Relaxed structures: Ir3Ga2Al

Biaxial strain was applied to Ir3Ga2Al in the (001) plane. Positive strain is tensile. The atoms and the rest of the lattice relaxed, so that the only stress is the imposed one.

Ir3Ga2Al (P4/mmm), relaxed in LDA (VASP):
{"group": "P4/mmm", "cell": {"a": 2.996, "c": 8.993}, "sites": [["Al", "1d", 0.5, 0.5, 0.5], ["Ga", "2h", 0.5, 0.5, 0.1676], ["Ir", "1a", 0, 0, 0], ["Ir", "2g", 0, 0, 0.3353]]}

Ir3Ga2Al (P4/mmm), -0.75% biaxial strain in the (001) plane, relaxed in r2SCAN (our DFT code):
{"group": "P4/mmm", "cell": {"a": 2.992, "c": 9.165}, "sites": [["Al", "1d", 0.5, 0.5, 0.5], ["Ga", "2h", 0.5, 0.5, 0.168], ["Ir", "1a", 0, 0, 0], ["Ir", "2g", 0, 0, 0.3362]]}

Ir3Ga2Al (P4/mmm), -0.75% biaxial strain in the (001) plane, relaxed in PBEsol (our DFT code):
{"group": "P4/mmm", "cell": {"a": 2.987, "c": 9.153}, "sites": [["Al", "1d", 0.5, 0.5, 0.5], ["Ga", "2h", 0.5, 0.5, 0.1678], ["Ir", "1a", 0, 0, 0], ["Ir", "2g", 0, 0, 0.3362]]}

Ir3Ga2Al (P4/mmm), -0.75% biaxial strain in the (001) plane, relaxed in LDA (VASP):
{"group": "P4/mmm", "cell": {"a": 2.974, "c": 9.107}, "sites": [["Al", "1d", 0.5, 0.5, 0.5], ["Ga", "2h", 0.5, 0.5, 0.1677], ["Ir", "1a", 0, 0, 0], ["Ir", "2g", 0, 0, 0.3359]]}

Ir3Ga2Al (P4/mmm), -0.75% biaxial strain in the (001) plane, relaxed in TM (VASP):
{"group": "P4/mmm", "cell": {"a": 2.989, "c": 9.123}, "sites": [["Al", "1d", 0.5, 0.5, 0.5], ["Ga", "2h", 0.5, 0.5, 0.1688], ["Ir", "1a", 0, 0, 0], ["Ir", "2g", 0, 0, 0.3366]]}

Ir3Ga2Al (P4/mmm), -0.75% biaxial strain in the (001) plane, relaxed in HSE06 (our DFT code):
{"group": "P4/mmm", "cell": {"a": 2.985, "c": 9.109}, "sites": [["Al", "1d", 0.5, 0.5, 0.5], ["Ga", "2h", 0.5, 0.5, 0.1678], ["Ir", "1a", 0, 0, 0], ["Ir", "2g", 0, 0, 0.3363]]}

Ir3Ga2Al (P4/mmm), +0.75% biaxial strain in the (001) plane, relaxed in r2SCAN (our DFT code):
{"group": "P4/mmm", "cell": {"a": 3.037, "c": 8.982}, "sites": [["Al", "1d", 0.5, 0.5, 0.5], ["Ga", "2h", 0.5, 0.5, 0.1677], ["Ir", "1a", 0, 0, 0], ["Ir", "2g", 0, 0, 0.3354]]}

Ir3Ga2Al (P4/mmm), +0.75% biaxial strain in the (001) plane, relaxed in PBEsol (our DFT code):
{"group": "P4/mmm", "cell": {"a": 3.032, "c": 8.964}, "sites": [["Al", "1d", 0.5, 0.5, 0.5], ["Ga", "2h", 0.5, 0.5, 0.1676], ["Ir", "1a", 0, 0, 0], ["Ir", "2g", 0, 0, 0.3354]]}

Ir3Ga2Al (P4/mmm), +0.75% biaxial strain in the (001) plane, relaxed in LDA (VASP):
{"group": "P4/mmm", "cell": {"a": 3.018, "c": 8.922}, "sites": [["Al", "1d", 0.5, 0.5, 0.5], ["Ga", "2h", 0.5, 0.5, 0.1675], ["Ir", "1a", 0, 0, 0], ["Ir", "2g", 0, 0, 0.3351]]}

Ir3Ga2Al (P4/mmm), +0.75% biaxial strain in the (001) plane, relaxed in TM (VASP):
{"group": "P4/mmm", "cell": {"a": 3.034, "c": 8.949}, "sites": [["Al", "1d", 0.5, 0.5, 0.5], ["Ga", "2h", 0.5, 0.5, 0.1701], ["Ir", "1a", 0, 0, 0], ["Ir", "2g", 0, 0, 0.3361]]}

Ir3Ga2Al (P4/mmm), +0.75% biaxial strain in the (001) plane, relaxed in HSE06 (our DFT code):
{"group": "P4/mmm", "cell": {"a": 3.03, "c": 8.98}, "sites": [["Al", "1d", 0.5, 0.5, 0.5], ["Ga", "2h", 0.5, 0.5, 0.1676], ["Ir", "1a", 0, 0, 0], ["Ir", "2g", 0, 0, 0.3359]]}

Ir3Ga2Al (P4/mmm), +1.5% biaxial strain in the (001) plane, relaxed in r2SCAN (our DFT code):
{"group": "P4/mmm", "cell": {"a": 3.059, "c": 8.918}, "sites": [["Al", "1d", 0.5, 0.5, 0.5], ["Ga", "2h", 0.5, 0.5, 0.1676], ["Ir", "1a", 0, 0, 0], ["Ir", "2g", 0, 0, 0.3351]]}

Ir3Ga2Al (P4/mmm), +1.5% biaxial strain in the (001) plane, relaxed in PBEsol (our DFT code):
{"group": "P4/mmm", "cell": {"a": 3.055, "c": 8.899}, "sites": [["Al", "1d", 0.5, 0.5, 0.5], ["Ga", "2h", 0.5, 0.5, 0.1675], ["Ir", "1a", 0, 0, 0], ["Ir", "2g", 0, 0, 0.3351]]}

Ir3Ga2Al (P4/mmm), +1.5% biaxial strain in the (001) plane, relaxed in LDA (VASP):
{"group": "P4/mmm", "cell": {"a": 3.041, "c": 8.857}, "sites": [["Al", "1d", 0.5, 0.5, 0.5], ["Ga", "2h", 0.5, 0.5, 0.1674], ["Ir", "1a", 0, 0, 0], ["Ir", "2g", 0, 0, 0.3349]]}

Ir3Ga2Al (P4/mmm), +1.5% biaxial strain in the (001) plane, relaxed in TM (VASP):
{"group": "P4/mmm", "cell": {"a": 3.057, "c": 8.898}, "sites": [["Al", "1d", 0.5, 0.5, 0.5], ["Ga", "2h", 0.5, 0.5, 0.1694], ["Ir", "1a", 0, 0, 0], ["Ir", "2g", 0, 0, 0.3357]]}

Ir3Ga2Al (P4/mmm), +1.5% biaxial strain in the (001) plane, relaxed in HSE06 (our DFT code):
{"group": "P4/mmm", "cell": {"a": 3.052, "c": 8.927}, "sites": [["Al", "1d", 0.5, 0.5, 0.5], ["Ga", "2h", 0.5, 0.5, 0.1676], ["Ir", "1a", 0, 0, 0], ["Ir", "2g", 0, 0, 0.3357]]}

Ir3Ga2Al (P4/mmm), +1.5% biaxial strain in the (001) plane, other dimensions held, relaxed in r2SCAN (our DFT code):
{"group": "P4/mmm", "cell": {"a": 3.059, "c": 9.05}, "sites": [["Al", "1d", 0.5, 0.5, 0.5], ["Ga", "2h", 0.5, 0.5, 0.1677], ["Ir", "1a", 0, 0, 0], ["Ir", "2g", 0, 0, 0.3355]]}

Ir3Ga2Al (P4/mmm), +1.5% biaxial strain in the (001) plane, other dimensions held, relaxed in PBEsol (our DFT code):
{"group": "P4/mmm", "cell": {"a": 3.055, "c": 9.034}, "sites": [["Al", "1d", 0.5, 0.5, 0.5], ["Ga", "2h", 0.5, 0.5, 0.1675], ["Ir", "1a", 0, 0, 0], ["Ir", "2g", 0, 0, 0.3354]]}

Ir3Ga2Al (P4/mmm), +1.5% biaxial strain in the (001) plane, other dimensions held, relaxed in LDA (VASP):
{"group": "P4/mmm", "cell": {"a": 3.041, "c": 8.992}, "sites": [["Al", "1d", 0.5, 0.5, 0.5], ["Ga", "2h", 0.5, 0.5, 0.1674], ["Ir", "1a", 0, 0, 0], ["Ir", "2g", 0, 0, 0.3352]]}

Ir3Ga2Al (P4/mmm), +1.5% biaxial strain in the (001) plane, other dimensions held, relaxed in TM (VASP):
{"group": "P4/mmm", "cell": {"a": 3.057, "c": 9.027}, "sites": [["Al", "1d", 0.5, 0.5, 0.5], ["Ga", "2h", 0.5, 0.5, 0.1692], ["Ir", "1a", 0, 0, 0], ["Ir", "2g", 0, 0, 0.336]]}

Ir3Ga2Al (P4/mmm), +1.5% biaxial strain in the (001) plane, other dimensions held, relaxed in HSE06 (our DFT code):
{"group": "P4/mmm", "cell": {"a": 3.052, "c": 9.04}, "sites": [["Al", "1d", 0.5, 0.5, 0.5], ["Ga", "2h", 0.5, 0.5, 0.1676], ["Ir", "1a", 0, 0, 0], ["Ir", "2g", 0, 0, 0.3359]]}
